Sr4HfPbO8 (P2/m)

Sr4HfPbO8 was modelled from Sr2HfO4 (Pbam) by replacing 50% of the Hf by Pb in an ordered pattern.

Method
HSE06: hybrid DFT (our DFT code), gave the structure
r2SCAN: meta-GGA DFT (our DFT code), relaxed for itself
MACE-MPA-0: machine-learned potential, relaxed for itself

Computing times, on virtual CPUs of a shared AMD EPYC server
Method | k-points | One run
HSE06 (our DFT code) | 4×2×7 | 61 s on 2 CPUs
r2SCAN (our DFT code) | 4×2×7 | 72 s on 1 CPU
MGGAC (VASP) | 4×2×7 | not given
mBJ (VASP) | 4×2×7 | not given
CAM-B3LYP (our DFT code) | 3×2×5 | 85 s on 1 CPU
MACE-MPA-0 | n/a | under 1 s on 1 CPU
One run is the wall time to compute the 14-atom cell from scratch, at fixed geometry with those k-points, plus any analysis of its bands, orbitals and charges, which differs between methods. Semilocal runs correct the energies, forces and stresses of CAM-B3LYP (our DFT code) for a coarse k-mesh, and a single run's time leaves them out.

Spin-orbit coupling is left out of the properties listed below, though the crystal holds Pb.

Structure
data_Sr4HfPbO8
_symmetry_space_group_name_H-M 'P2/m'
_symmetry_Int_Tables_number 10
_cell_length_a 6.088
_cell_length_b 3.411
_cell_length_c 10.233
_cell_angle_alpha 90
_cell_angle_beta 90.46
_cell_angle_gamma 90
loop_
_atom_site_label
_atom_site_fract_x
_atom_site_fract_y
_atom_site_fract_z
O1 0.7742 0 0.0484
O2 0.2892 0 0.4537
O3 0.1324 0.5 0.1916
O4 0.631 0.5 0.3159
Sr1 0.0715 0 0.6789
Sr2 0.4318 0 0.1816
Pb1 0 0.5 0
Hf1 0.5 0.5 0.5

Properties
Property | Method and value
Band gap (eV) | HSE06 gives 3.45, r2SCAN gives 2.36
Formation energy (eV/atom) | HSE06 gives −2.632, r2SCAN gives −2.840, MACE-MPA-0 gives −2.761
Volume per atom (Å³) | HSE06 gives 15.18, r2SCAN gives 15.24, MACE-MPA-0 gives 15.64
Bulk modulus (GPa) | MACE-MPA-0 gives 102

In HSE06 the gap is indirect. CAM-B3LYP typically makes a semiconductor's gap 2.5 eV too wide. The hybrid CAM-B3LYP in our DFT code disagrees on the band gap, giving 6.40 eV.

Stability
At 0 K, HSE06 finds no imaginary vibration at the zone centre, though MACE-MPA-0 finds a vibration that is very soft or unstable. Its HSE06 energy of mixing from Sr2HfO4 and Sr2PbO4 in the Pbam structure is +4 meV/atom.